Crystal record: V3W2 (I4/mmm)

V3W2 was modelled from Ta3W2 (I4/mmm) by replacing Ta by V.

Structure relaxed by r2SCAN in our DFT code. Also run on that structure: RPA@r2SCAN (VASP). Relaxed separately: the hybrid HSE06 (our DFT code) and PBEsol (our DFT code).

Computing times, on virtual CPUs of a shared AMD EPYC server
Method | k-points | One run
r2SCAN (our DFT code) | 11×11×11 | 43 s on 1 CPU
PBEsol (our DFT code) | 11×11×11 | 38 s on 1 CPU
revTPSS (VASP) | 11×11×11 | not given
r2SCAN-L (VASP) | 11×11×11 | not given
HSE06 (our DFT code) | 9×9×9 | 58 s on 6 CPUs
RPA@r2SCAN (VASP) | n/a | not given
One run is the wall time to compute the 5-atom cell from scratch, at fixed geometry with those k-points, plus any analysis of its bands, orbitals and charges, which differs between methods. The RPA's time for a cell covers about twenty starts of its program, on the primitive cell and several k-meshes, which count as one run.

The RPA's numerical error is about 5 meV per atom in a crystal with a clear gap and 15 in one without, or at times three times that, so it doesn't resolve smaller differences. HSE06 tends to make a metal's bands too wide and its moments too large, so a GGA is often nearer to measurement. The density of states is a broadened average over interpolated bands, and can be 20% or more from the value at the Fermi level itself.

Property | Method and value
Formation energy (eV/atom) | r2SCAN gives −0.065, HSE06 gives −0.066, PBEsol gives −0.068, RPA@r2SCAN gives −0.014
Volume per atom (Å³) | r2SCAN gives 14.21, HSE06 gives 14.07, PBEsol gives 13.94
Bulk modulus (GPa) | PBEsol gives 246
Density of states at E_F (states/eV per atom) | r2SCAN gives 1.02, HSE06 gives 0.89, PBEsol gives 1.02
Shear modulus (GPa) | PBEsol gives 51
Debye temperature from elasticity (K) | PBEsol gives 284
Highest phonon at Γ (cm⁻¹) | r2SCAN gives 301, HSE06 gives 307, PBEsol gives 301

It has no band gap in r2SCAN, and the states at the Fermi level are mainly V d and W d. It has none in HSE06 either.

At 0 K, r2SCAN finds no imaginary vibration at the zone centre, though HSE06 finds it unstable against strain.

data_V3W2
_symmetry_space_group_name_H-M 'I4/mmm'
_symmetry_Int_Tables_number 139
_cell_length_a 3.059
_cell_length_b 3.059
_cell_length_c 15.183
_cell_angle_alpha 90
_cell_angle_beta 90
_cell_angle_gamma 90
loop_
_atom_site_label
_atom_site_fract_x
_atom_site_fract_y
_atom_site_fract_z
V1 0 0 0
V2 0 0 0.2008
W1 0 0 0.3986